Relaxed structures: Sn5Pb4Si3

Hydrostatic pressure was applied to Sn5Pb4Si3. The atoms and the lattice relaxed at each pressure.

Sn5Pb4Si3 (P3m1), at 0.5 GPa, relaxed in r2SCAN (VASP):
{"group": "P3m1", "cell": {"a": 4.491, "c": 22.461}, "sites": [["Pb", "1a", 0, 0, 0.4818], ["Pb", "1a", 0, 0, 0.6873], ["Pb", "1c", "2/3", "1/3", 0.8449], ["Pb", "1c", "2/3", "1/3", 0.9781], ["Si", "1a", 0, 0, 0.1463], ["Si", "1a", 0, 0, 0.8078], ["Si", "1c", "2/3", "1/3", 0.6493], ["Sn", "1a", 0, 0, 0.0302], ["Sn", "1a", 0, 0, 0.3529], ["Sn", "1c", "2/3", "1/3", 0.1804], ["Sn", "1c", "2/3", "1/3", 0.3073], ["Sn", "1c", "2/3", "1/3", 0.5338]]}

Sn5Pb4Si3 (P3m1), at 0.5 GPa, relaxed in PBEsol (VASP):
{"group": "P3m1", "cell": {"a": 4.463, "c": 22.407}, "sites": [["Pb", "1a", 0, 0, 0.4814], ["Pb", "1a", 0, 0, 0.6874], ["Pb", "1c", "2/3", "1/3", 0.8444], ["Pb", "1c", "2/3", "1/3", 0.9774], ["Si", "1a", 0, 0, 0.1467], ["Si", "1a", 0, 0, 0.8076], ["Si", "1c", "2/3", "1/3", 0.6497], ["Sn", "1a", 0, 0, 0.0309], ["Sn", "1a", 0, 0, 0.3529], ["Sn", "1c", "2/3", "1/3", 0.1803], ["Sn", "1c", "2/3", "1/3", 0.3068], ["Sn", "1c", "2/3", "1/3", 0.5345]]}

Sn5Pb4Si3 (P3m1), at 1 GPa, relaxed in r2SCAN (VASP):
{"group": "P3m1", "cell": {"a": 4.474, "c": 22.386}, "sites": [["Pb", "1a", 0, 0, 0.4817], ["Pb", "1a", 0, 0, 0.6874], ["Pb", "1c", "2/3", "1/3", 0.8449], ["Pb", "1c", "2/3", "1/3", 0.9779], ["Si", "1a", 0, 0, 0.1463], ["Si", "1a", 0, 0, 0.8078], ["Si", "1c", "2/3", "1/3", 0.6494], ["Sn", "1a", 0, 0, 0.0302], ["Sn", "1a", 0, 0, 0.353], ["Sn", "1c", "2/3", "1/3", 0.1803], ["Sn", "1c", "2/3", "1/3", 0.3072], ["Sn", "1c", "2/3", "1/3", 0.5339]]}

Sn5Pb4Si3 (P3m1), at 1 GPa, relaxed in PBEsol (VASP):
{"group": "P3m1", "cell": {"a": 4.446, "c": 22.335}, "sites": [["Pb", "1a", 0, 0, 0.4813], ["Pb", "1a", 0, 0, 0.6875], ["Pb", "1c", "2/3", "1/3", 0.8444], ["Pb", "1c", "2/3", "1/3", 0.9772], ["Si", "1a", 0, 0, 0.1467], ["Si", "1a", 0, 0, 0.8076], ["Si", "1c", "2/3", "1/3", 0.6499], ["Sn", "1a", 0, 0, 0.0309], ["Sn", "1a", 0, 0, 0.3529], ["Sn", "1c", "2/3", "1/3", 0.1802], ["Sn", "1c", "2/3", "1/3", 0.3067], ["Sn", "1c", "2/3", "1/3", 0.5346]]}

Sn5Pb4Si3 (P3m1), at 2 GPa, relaxed in r2SCAN (VASP):
{"group": "P3m1", "cell": {"a": 4.443, "c": 22.25}, "sites": [["Pb", "1a", 0, 0, 0.4816], ["Pb", "1a", 0, 0, 0.6876], ["Pb", "1c", "2/3", "1/3", 0.8449], ["Pb", "1c", "2/3", "1/3", 0.9776], ["Si", "1a", 0, 0, 0.1464], ["Si", "1a", 0, 0, 0.8079], ["Si", "1c", "2/3", "1/3", 0.6497], ["Sn", "1a", 0, 0, 0.0302], ["Sn", "1a", 0, 0, 0.3531], ["Sn", "1c", "2/3", "1/3", 0.1802], ["Sn", "1c", "2/3", "1/3", 0.307], ["Sn", "1c", "2/3", "1/3", 0.5341]]}

Sn5Pb4Si3 (P3m1), at 2 GPa, relaxed in PBEsol (VASP):
{"group": "P3m1", "cell": {"a": 4.414, "c": 22.199}, "sites": [["Pb", "1a", 0, 0, 0.4812], ["Pb", "1a", 0, 0, 0.6877], ["Pb", "1c", "2/3", "1/3", 0.8444], ["Pb", "1c", "2/3", "1/3", 0.9769], ["Si", "1a", 0, 0, 0.1468], ["Si", "1a", 0, 0, 0.8077], ["Si", "1c", "2/3", "1/3", 0.6501], ["Sn", "1a", 0, 0, 0.0309], ["Sn", "1a", 0, 0, 0.353], ["Sn", "1c", "2/3", "1/3", 0.18], ["Sn", "1c", "2/3", "1/3", 0.3065], ["Sn", "1c", "2/3", "1/3", 0.5348]]}
